Relaxed structures: IrSe2

In IrSe2, one Ir atom in 16 (site 2 of 2) was replaced by Nb or In. All runs used one cell of 48 atoms, in which the atoms and the lattice relaxed.

IrSe2 (Pnma), relaxed in r2SCAN:
{"group": "Pnma", "cell": {"a": 21.142, "b": 3.763, "c": 5.98}, "sites": [["Ir", "4c", 0.0764, 0.25, 0.0693], ["Ir", "4c", 0.1952, 0.75, 0.5571], ["Se", "4c", 0.009, 0.75, 0.2235], ["Se", "4c", 0.1223, 0.25, 0.4502], ["Se", "4c", 0.1386, 0.75, 0.9265], ["Se", "4c", 0.2383, 0.75, 0.1815]]}

IrSe2 (Pnma), relaxed in PBEsol:
{"group": "Pnma", "cell": {"a": 20.908, "b": 3.759, "c": 5.926}, "sites": [["Ir", "4c", 0.0766, 0.25, 0.0707], ["Ir", "4c", 0.1949, 0.75, 0.5613], ["Se", "4c", 0.0089, 0.75, 0.2253], ["Se", "4c", 0.1215, 0.25, 0.4544], ["Se", "4c", 0.1384, 0.75, 0.9293], ["Se", "4c", 0.2387, 0.75, 0.1848]]}

IrSe2 (Pnma), relaxed in HSE06:
{"group": "Pnma", "cell": {"a": 20.94, "b": 3.753, "c": 5.946}, "sites": [["Ir", "4c", 0.0766, 0.25, 0.0692], ["Ir", "4c", 0.1956, 0.75, 0.5554], ["Se", "4c", 0.0095, 0.75, 0.2226], ["Se", "4c", 0.1225, 0.25, 0.4517], ["Se", "4c", 0.1399, 0.75, 0.9272], ["Se", "4c", 0.237, 0.75, 0.1764]]}

IrSe2 (Pnma), relaxed in HSEsol:
{"group": "Pnma", "cell": {"a": 20.76, "b": 3.729, "c": 5.895}, "sites": [["Ir", "4c", 0.0767, 0.25, 0.0694], ["Ir", "4c", 0.1955, 0.75, 0.5567], ["Se", "4c", 0.0094, 0.75, 0.2243], ["Se", "4c", 0.1222, 0.25, 0.4527], ["Se", "4c", 0.1398, 0.75, 0.9276], ["Se", "4c", 0.2371, 0.75, 0.1774]]}

Nb substituting for Ir (site 2 of 2) in IrSe2 (Pnma), 1 in 16, relaxed in r2SCAN:
48
Lattice="-0.0311 3.7529 6.0415 -0.0311 -3.7529 6.0415 21.2142 0 -0.1085" pbc="T T T"
Se 10.754 -0.946 1.602
Se 15.654 -0.938 1.775
Ir 12.236 0.938 2.456
Ir 17.052 0.938 2.545
Se 7.734 0.938 2.602
Se 2.529 0.938 2.743
Se 18.589 -0.939 3.21
Se 13.556 -0.937 3.31
Ir 4.048 -0.947 3.404
Ir 9.077 -0.929 3.451
Se 5.477 0.938 4.195
Se 10.536 0.938 4.286
Se 20.983 -2.815 4.599
Se 20.976 0.938 4.599
Se 16.129 -2.815 4.803
Se 16.129 0.938 4.805
Ir 19.539 -0.939 5.508
Ir 19.539 2.816 5.508
Se 2.866 -0.922 5.627
Ir 14.713 -0.938 5.555
Se 2.866 2.799 5.627
Ir 14.713 2.815 5.555
Se 8.047 -0.865 5.689
Se 8.047 2.741 5.689
Se 13.173 -2.815 6.209
Se 13.174 0.938 6.217
Nb 6.626 -2.815 6.415
Se 18.224 -2.815 6.365
Se 18.225 0.938 6.365
Ir 1.55 -2.815 6.483
Ir 1.532 0.938 6.481
Ir 6.429 0.938 6.465
Se 4.977 -0.934 7.214
Se 4.977 2.811 7.214
Se 0.107 -0.946 7.391
Se 0.107 2.822 7.391
Se 10.723 -0.93 7.644
Se 15.623 -0.938 7.817
Ir 12.198 0.938 8.509
Ir 17.02 0.938 8.586
Se 7.637 0.938 8.657
Se 2.482 0.938 8.778
Se 18.558 -0.937 9.251
Ir 4.017 -0.929 9.445
Se 13.525 -0.939 9.351
Ir 9.045 -0.948 9.492
Se 5.457 0.938 10.18
Se 10.474 0.938 10.329

Nb substituting for Ir (site 2 of 2) in IrSe2 (Pnma), 1 in 16, relaxed in PBEsol:
48
Lattice="-0.0303 3.7503 5.9844 -0.0303 -3.7503 5.9844 20.9251 0 -0.1062" pbc="T T T"
Se 10.568 -0.948 1.576
Se 15.451 -0.938 1.704
Ir 12.06 0.938 2.397
Ir 16.833 0.938 2.461
Se 7.603 0.938 2.657
Se 2.478 0.938 2.763
Se 18.358 -0.939 3.126
Se 13.36 -0.937 3.228
Ir 3.983 -0.946 3.425
Ir 8.946 -0.926 3.462
Se 5.402 0.938 4.206
Se 10.409 0.938 4.258
Se 20.727 -2.813 4.54
Se 20.72 0.938 4.541
Se 15.895 -2.813 4.701
Se 15.895 0.938 4.703
Ir 14.497 -0.938 5.445
Ir 19.276 -0.939 5.417
Ir 14.497 2.813 5.445
Ir 19.276 2.814 5.417
Se 2.84 -0.919 5.631
Se 2.84 2.794 5.631
Se 7.97 -0.874 5.7
Se 7.97 2.749 5.7
Se 12.968 -2.813 6.1
Se 12.971 0.938 6.106
Se 17.979 -2.813 6.251
Se 17.98 0.938 6.252
Nb 6.517 -2.813 6.406
Ir 1.53 -2.813 6.452
Ir 1.507 0.938 6.457
Ir 6.38 0.938 6.454
Se 4.946 -0.94 7.2
Se 4.946 2.815 7.2
Se 0.087 -0.947 7.328
Se 0.087 2.823 7.328
Se 10.537 -0.927 7.56
Se 15.42 -0.937 7.688
Ir 12.022 0.938 8.39
Ir 16.802 0.938 8.446
Se 7.534 0.938 8.639
Se 2.436 0.938 8.742
Se 18.328 -0.936 9.11
Se 13.33 -0.938 9.213
Ir 3.953 -0.929 9.409
Ir 8.915 -0.949 9.446
Se 5.366 0.938 10.147
Se 10.353 0.938 10.244

In substituting for Ir (site 2 of 2) in IrSe2 (Pnma), 1 in 16, relaxed in r2SCAN:
48
Lattice="0.0065 3.7754 6.0454 0.0065 -3.7754 6.0454 21.2469 0 0.0229" pbc="T T T"
Se 10.86 -0.953 1.731
Se 15.703 -0.944 1.934
Ir 12.306 0.944 2.625
Se 2.533 0.944 2.705
Ir 17.1 0.944 2.693
Se 7.783 0.944 2.759
Ir 4.066 -0.947 3.315
Se 18.633 -0.944 3.349
Ir 9.095 -0.922 3.522
Se 13.611 -0.945 3.485
Se 5.532 0.944 4.109
Se 10.549 0.944 4.385
Se 21.018 -2.832 4.719
Se 21.013 0.944 4.717
Se 16.193 -2.832 4.957
Se 16.193 0.944 4.958
Se 2.881 -0.936 5.577
Ir 19.596 -0.944 5.641
Se 2.881 2.823 5.577
Ir 19.596 2.832 5.641
Ir 14.796 -0.944 5.718
Ir 14.796 2.832 5.718
Se 8.161 -0.754 5.806
Se 8.161 2.641 5.806
In 6.719 -2.832 6.327
Ir 1.576 -2.832 6.45
Se 13.262 -2.832 6.374
Ir 1.56 0.944 6.447
Ir 6.436 0.944 6.397
Se 13.264 0.944 6.384
Se 18.289 -2.832 6.505
Se 18.29 0.944 6.505
Se 4.955 -0.889 7.115
Se 4.955 2.777 7.115
Se 0.152 -0.95 7.37
Se 0.152 2.837 7.37
Se 10.867 -0.935 7.776
Se 15.709 -0.943 7.98
Se 2.522 0.944 8.738
Se 7.66 0.944 8.69
Ir 12.303 0.944 8.681
Ir 17.107 0.944 8.738
Ir 4.073 -0.94 9.36
Se 18.64 -0.944 9.394
Se 13.618 -0.943 9.531
Ir 9.102 -0.965 9.568
Se 5.468 0.944 10.023
Se 10.506 0.944 10.448

In substituting for Ir (site 2 of 2) in IrSe2 (Pnma), 1 in 16, relaxed in PBEsol:
48
Lattice="0.0049 3.7724 5.9864 0.0049 -3.7724 5.9864 21.0098 0 0.0173" pbc="T T T"
Se 10.737 -0.951 1.699
Se 15.537 -0.944 1.886
Ir 12.175 0.943 2.583
Ir 16.915 0.943 2.633
Se 2.482 0.943 2.706
Se 7.69 0.943 2.751
Ir 4.007 -0.942 3.317
Se 18.44 -0.943 3.284
Se 13.456 -0.944 3.428
Ir 8.987 -0.927 3.491
Se 5.452 0.943 4.096
Se 10.432 0.943 4.348
Se 20.783 -2.829 4.657
Se 20.777 0.943 4.655
Se 16.001 -2.829 4.88
Se 16.001 0.943 4.88
Se 2.841 -0.933 5.542
Se 2.841 2.82 5.542
Ir 14.622 -0.943 5.628
Ir 19.369 -0.944 5.572
Ir 14.622 2.829 5.628
Ir 19.369 2.83 5.572
Se 8.101 -0.74 5.778
Se 8.101 2.626 5.778
In 6.654 -2.829 6.277
Se 13.096 -2.829 6.279
Se 13.099 0.943 6.289
Ir 1.561 -2.829 6.396
Se 18.087 -2.829 6.419
Ir 1.543 0.943 6.395
Ir 6.374 0.943 6.367
Se 18.088 0.943 6.418
Se 4.909 -0.888 7.071
Se 4.909 2.774 7.071
Se 0.145 -0.95 7.309
Se 0.145 2.836 7.309
Se 10.742 -0.935 7.685
Se 15.542 -0.943 7.873
Se 7.591 0.943 8.626
Ir 12.17 0.943 8.58
Ir 16.921 0.943 8.619
Se 2.472 0.943 8.679
Ir 4.012 -0.944 9.303
Se 18.445 -0.943 9.271
Se 13.461 -0.942 9.414
Ir 8.992 -0.959 9.478
Se 5.384 0.943 9.952
Se 10.391 0.943 10.348

In substituting for Ir (site 2 of 2) in IrSe2 (Pnma), 1 in 16, relaxed in HSE06:
48
Lattice="0.0058 3.7672 6.014 0.0058 -3.7672 6.014 21.0377 0 0.0203" pbc="T T T"
Se 10.764 -0.947 1.725
Se 15.52 -0.942 1.953
Ir 12.187 0.942 2.611
Se 2.512 0.942 2.699
Ir 16.922 0.942 2.687
Se 7.668 0.942 2.76
Ir 4.037 -0.943 3.291
Se 18.444 -0.942 3.321
Ir 8.996 -0.92 3.5
Se 13.501 -0.943 3.461
Se 5.504 0.942 4.065
Se 10.429 0.942 4.353
Se 20.8 -2.825 4.701
Se 20.794 0.942 4.699
Se 16.058 -2.825 4.96
Se 16.059 0.942 4.96
Se 2.877 -0.933 5.554
Ir 19.397 -0.942 5.61
Se 2.877 2.817 5.554
Ir 19.397 2.826 5.61
Ir 14.658 -0.941 5.697
Ir 14.658 2.825 5.697
Se 8.082 -0.743 5.782
Se 8.082 2.627 5.782
In 6.673 -2.825 6.275
Se 13.137 -2.825 6.332
Se 13.136 0.942 6.34
Ir 1.562 -2.825 6.418
Ir 1.547 0.942 6.416
Ir 6.363 0.942 6.353
Se 18.081 -2.825 6.465
Se 18.082 0.942 6.464
Se 4.878 -0.893 7.048
Se 4.878 2.776 7.048
Se 0.158 -0.948 7.327
Se 0.158 2.831 7.327
Se 10.769 -0.936 7.739
Se 15.526 -0.941 7.967
Se 7.549 0.942 8.625
Ir 12.183 0.942 8.632
Se 2.505 0.942 8.703
Ir 16.928 0.942 8.701
Ir 4.043 -0.94 9.305
Se 18.45 -0.942 9.335
Ir 9.002 -0.964 9.514
Se 13.507 -0.941 9.475
Se 5.449 0.942 9.932
Se 10.391 0.942 10.382

In substituting for Ir (site 2 of 2) in IrSe2 (Pnma), 1 in 16, relaxed in HSEsol:
48
Lattice="0.0046 3.7415 5.9587 0.0046 -3.7415 5.9587 20.854 0 0.0162" pbc="T T T"
Se 10.666 -0.941 1.694
Se 15.385 -0.936 1.925
Ir 12.081 0.935 2.581
Se 2.481 0.935 2.683
Se 7.593 0.935 2.734
Ir 16.776 0.935 2.651
Ir 4 -0.935 3.273
Se 18.291 -0.936 3.28
Se 13.381 -0.936 3.423
Ir 8.912 -0.916 3.463
Se 5.451 0.935 4.037
Se 10.338 0.935 4.318
Se 20.619 -2.806 4.644
Se 20.614 0.935 4.642
Se 15.915 -2.806 4.904
Se 15.916 0.935 4.905
Se 2.85 -0.927 5.508
Se 2.85 2.798 5.508
Ir 14.526 -0.935 5.632
Ir 19.225 -0.936 5.555
Ir 14.526 2.806 5.632
Ir 19.225 2.806 5.555
Se 8.021 -0.738 5.734
Se 8.021 2.609 5.734
In 6.615 -2.806 6.222
Se 13.012 -2.806 6.262
Ir 6.311 0.935 6.304
Se 13.012 0.935 6.27
Ir 1.55 -2.806 6.361
Se 17.923 -2.806 6.399
Ir 1.535 0.935 6.36
Se 17.924 0.935 6.399
Se 4.838 -0.889 6.991
Se 4.838 2.759 6.991
Se 0.154 -0.941 7.272
Se 0.154 2.812 7.272
Se 10.671 -0.93 7.653
Se 15.39 -0.935 7.884
Se 7.49 0.935 8.549
Ir 12.077 0.935 8.547
Se 2.475 0.935 8.632
Ir 16.781 0.935 8.609
Ir 4.004 -0.935 9.232
Se 18.295 -0.935 9.239
Ir 8.917 -0.954 9.422
Se 13.385 -0.934 9.381
Se 5.399 0.935 9.851
Se 10.299 0.935 10.292
